Orthorhombic Sr2Pd2Au2As2BiSb from first principles

This crystal was built from SrPdCuAsSb (P4/nmm) by replacing Cu by Au, then replacing 50% of the Sb by Bi in an ordered pattern.

Our DFT code relaxed the cell in r2SCAN, with our DFT code's soft PAW datasets, plane waves to 500 eV, Gaussian smearing of 0.1 eV. A copy was also relaxed with the hybrid HSE06 (our DFT code), PBEsol (our DFT code) and the machine-learned potential SevenNet-0.

Computing times, on virtual CPUs of a shared AMD EPYC server
Method | k-points | One run
r2SCAN (our DFT code) | 5×5×5 | 2.6 min on 2 CPUs
r2SCAN (VASP) | 5×5×5 | not given
PBEsol (our DFT code) | 5×5×5 | 83 s on 2 CPUs
v2-sregTM (VASP) | 5×5×5 | not given
r2SCAN+SOC (our DFT code) | 5×5×5 | 92 s on 12 CPUs
HSE06 (our DFT code) | 5×5×5 | 1.7 min on 16 CPUs
HSEsol (our DFT code) | 5×5×5 | 1.8 min on 16 CPUs
SevenNet-0 | n/a | under 1 s on 1 CPU
One run is the wall time to compute the 20-atom cell from scratch, at fixed geometry with those k-points, plus any analysis of its bands, orbitals and charges, which differs between methods.

HSE06 tends to make a metal's bands too wide and its moments too large, so a GGA is often nearer to measurement. The density of states is a broadened average over interpolated bands, and can be 20% or more from the value at the Fermi level itself. The k-mesh alone can make changes of about 3% in the density of states, so its trend here is hardly resolved.

data_Sr2Pd2Au2As2BiSb
_symmetry_space_group_name_H-M 'Imma'
_symmetry_Int_Tables_number 74
_cell_length_a 6.649
_cell_length_b 6.725
_cell_length_c 21.024
_cell_angle_alpha 90
_cell_angle_beta 90
_cell_angle_gamma 90
loop_
_atom_site_label
_atom_site_fract_x
_atom_site_fract_y
_atom_site_fract_z
Au1 0 0.25 0.4457
Au2 0 0.75 0.056
As1 0.2492 0 0
Sr1 0 0.25 0.6206
Sr2 0 0.25 0.1204
Pd1 0.25 0.0241 0.75
Bi1 0 0.25 0.3108
Sb1 0 0.75 0.1839

Property | Method and value
Formation energy (eV/atom) | r2SCAN gives −0.651, HSE06 gives −0.673, PBEsol gives −0.614, SevenNet-0 gives −0.587
Volume per atom (Å³) | r2SCAN gives 23.50, HSE06 gives 23.40, PBEsol gives 22.89, SevenNet-0 gives 24.39
Density of states within 0.4 eV of E_F (states/eV per atom) | r2SCAN gives 0.41, HSE06 gives 0.35, PBEsol gives 0.41

It has no band gap in r2SCAN. It has none in HSE06 or HSEsol either.

At 0 K, SevenNet-0 finds it unstable, with imaginary vibration at the zone centre (down to 47i cm⁻¹). Its r2SCAN energy of mixing from SrPdAuAsSb and SrPdAuAsBi in the P4/nmm structure is −4 meV/atom.